Computed properties of Ti2Nb (Cmcm)

This crystal was built from Ti2V (Cmcm) by replacing V by Nb.

Method
We optimised the atoms and lattice with plane-wave r2SCAN in our DFT code, keeping the symmetry. For comparison we relaxed it with the hybrid HSE06 (our DFT code), PBEsol (our DFT code) and the hybrid HSEsol+SOC (our DFT code).

Computing times, on virtual CPUs of a shared AMD EPYC server
Method | k-points | One run
r2SCAN (our DFT code) | 8×8×8 | 58 s on 1 CPU
r2SCAN (VASP) | 8×8×8 | not given
PBEsol (our DFT code) | 8×8×8 | 45 s on 1 CPU
r2SCAN+SOC (our DFT code) | 8×8×8 | 85 s on 2 CPUs
OFR2 (VASP) | 8×8×8 | not given
HSE06 (our DFT code) | 7×7×7 | 61 s on 4 CPUs
HSEsol+SOC (our DFT code) | 7×7×7 | 2.3 min on 16 CPUs
One run is the wall time to compute the 6-atom cell from scratch, at fixed geometry with those k-points, plus any analysis of its bands, orbitals and charges, which differs between methods.

A machine-learned potential finds that this structure, once disturbed, distorts and gains at least 25 meV per atom. HSE06 tends to make a metal's bands too wide and its moments too large, so a GGA is often nearer to measurement. HSEsol+SOC tends to make a metal's bands too wide and its moments too large, so a GGA is often nearer to measurement. HSEsol is HSE06's screened hybrid on PBEsol in place of PBE. The density of states is a broadened average over interpolated bands, and can be 20% or more from the value at the Fermi level itself. A review of the runs doubts the density of states from HSE06 (our DFT code) and HSEsol+SOC (our DFT code), as the k-mesh, or the interpolation on it, may be too coarse.

Properties
Method | Formation energy (eV/atom) | Volume per atom (Å³) | Density of states at E_F (states/eV per atom) | Highest phonon at Γ (cm⁻¹)
r2SCAN | 0.086 | 17.58 | 1.22 | n/a
HSE06 | 0.108 | 17.48 | 0.81 | n/a
PBEsol | 0.087 | 16.98 | 1.38 | 244
HSEsol+SOC | n/a | 17.03 | 0.77 | n/a

It has no band gap in r2SCAN, and the states at the Fermi level are mainly Ti d and Nb d. It has none in HSE06 or HSEsol+SOC either.

Stability
At 0 K, PBEsol finds it unstable, with imaginary vibration at the zone centre (down to 33i cm⁻¹). In r2SCAN it is unstable against its elements.

Structure
The crystal is orthorhombic, Cmcm (No. 63), with a = 8.379 Å, b = 5.349 Å, c = 4.706 Å. Its sites are Ti 8g (0.167, 0.134, 1/4); Nb 4c (0, 0.636, 1/4).